Crystal record: Ga5Sb3PAs (P1)

Ga5Sb3PAs was derived from Ga5P4As (I-4; itself made from GaP by substitution) by replacing 75% of the P by Sb in an ordered pattern.

VASP relaxed the cell in PBE, with PBE PAW potentials (P, Ga_d, As, Sb), a 450 eV cutoff, Gaussian smearing of 0.02 eV. A copy was also relaxed with the machine-learned potential PET-OMat-S+D3(BJ).

Computing times, on virtual CPUs of a shared server
Method | k-points | One run
PBE (VASP) | 5×5×5 | 4.9 min on 2 CPUs
PET-OMat-S+D3(BJ) | n/a | under 1 s on 1 CPU
One run is the wall time to compute the 10-atom cell from scratch, at fixed geometry with those k-points, plus any analysis of its bands, orbitals and charges, which differs between methods.

The formation energy's elemental references include orthorhombic P.

The crystal is triclinic (P1). Its primitive cell in POSCAR format:
Ga5Sb3PAs
1.0
4.7018 4.7135 2.9874
-4.7015 -4.7141 2.9879
4.7208 -4.7328 -2.987
Sb P Ga As
3 1 5 1
Direct
0.2041 0.6061 0.808
0.5948 0.7968 0.391
0.3998 0.1974 0.5983
0.7966 0.3996 0.195
0.6853 0.9931 0.1023
0.0424 0.1383 0.7143
0.4587 0.3416 0.2811
0.8512 0.558 0.9242
0.2108 0.7174 0.4781
0.0064 0.0016 0.0076

Method | Band gap (eV) | Formation energy (eV/atom) | Volume per atom (Å³) | Bulk modulus (GPa)
PBE | 0.04 | −0.227 | 26.59 | n/a
PET-OMat-S+D3(BJ) | n/a | −0.171 | 25.62 | 58

The PBE gap is so narrow that the bands may be crossed or inverted. Local-orbital optB88-vdW in the program CP2K has no result, as it failed a test of convergence.

At 0 K, PET-OMat-S+D3(BJ) finds no imaginary vibration in a supercell of 80 atoms. Its PBE energy of mixing from Ga5P4As and Ga5Sb4As in the I-4 structure is +18 meV/atom.